Relaxed structures: GaAlNSb

In GaAlNSb, every N atom was replaced by P or As. Each began in the structure of GaAlNSb, and the atoms and the lattice relaxed within its symmetry.

GaAlNSb (R3m), unstable to distortion according to a learned potential, relaxed in rVV10:
{"group": "R3m", "cell": {"a": 3.202, "c": 26.451}, "sites": [["Al", "3a", 0, 0, 0.4477], ["Ga", "3a", 0, 0, 0.0151], ["N", "3a", 0, 0, 0.3756], ["Sb", "3a", 0, 0, 0.9115]]}

GaAlPSb (R3m), relaxed in rVV10:
{"group": "R3m", "cell": {"a": 4.173, "c": 20.472}, "sites": [["Al", "3a", 0, 0, 0.508], ["Ga", "3a", 0, 0, 0.9931], ["P", "3a", 0, 0, 0.6244], ["Sb", "3a", 0, 0, 0.1244]]}

GaAlAsSb (R3m), relaxed in rVV10:
{"group": "R3m", "cell": {"a": 4.264, "c": 20.846}, "sites": [["Al", "3a", 0, 0, 0.505], ["As", "3a", 0, 0, 0.6245], ["Ga", "3a", 0, 0, 0.9955], ["Sb", "3a", 0, 0, 0.125]]}
